Cubic La3ScC from first principles

La3ScC was derived from La3InN (Pm-3m) by replacing N by C, then replacing In by Sc.

Method
PBEsol: plane-wave DFT (VASP), gave the structure
PET-MAD-S 1.6: machine-learned potential, relaxed for itself
LAK: meta-GGA DFT (VASP), at the PBEsol geometry

Computing times, on virtual CPUs of a shared server
Method | k-points | One run
PBEsol (VASP) | 7×7×7 | 69 s on 1 CPU
LAK (VASP) | 7×7×7 | 3.1 min on 1 CPU
PET-MAD-S 1.6 | n/a | under 1 s on 1 CPU
One run is the wall time to compute the 5-atom cell from scratch, at fixed geometry with those k-points, plus any analysis of its bands, orbitals and charges, which differs between methods.

The density of states is a broadened average over interpolated bands, and can be 20% or more from the value at the Fermi level itself. The formation energy's elemental references include diamond-cubic C.

Structure
{"space_group": "Pm-3m (No. 221)", "abc_angstrom": [5.194, 5.194, 5.194], "angles": [90, 90, 90], "sites": [["C", "1b", 0.5, 0.5, 0.5], ["Sc", "1a", 0, 0, 0], ["La", "3c", 0, 0.5, 0.5]]}

Properties
Formation energy (eV/atom): PBEsol gives 0.112, PET-MAD-S 1.6 gives 0.017
Volume per atom (Å³): PBEsol gives 28.02, PET-MAD-S 1.6 gives 29.35
Bulk modulus (GPa): PET-MAD-S 1.6 gives 38
Density of states at E_F (states/eV per atom): PBEsol gives 1.61, LAK gives 1.32
Highest phonon at Γ (cm⁻¹): PBEsol gives 144, PET-MAD-S 1.6 gives 171

It has no band gap in PBEsol, and the states at the Fermi level are mainly Sc d and La d. PBEsol in the program GPAW has no result, as it didn't converge within the allowed steps. RevPBE in the program GPAW has no result, as it didn't converge within the allowed steps.

Stability
At 0 K, PBEsol finds no imaginary vibration at the zone centre. In PBEsol it is unstable against its elements.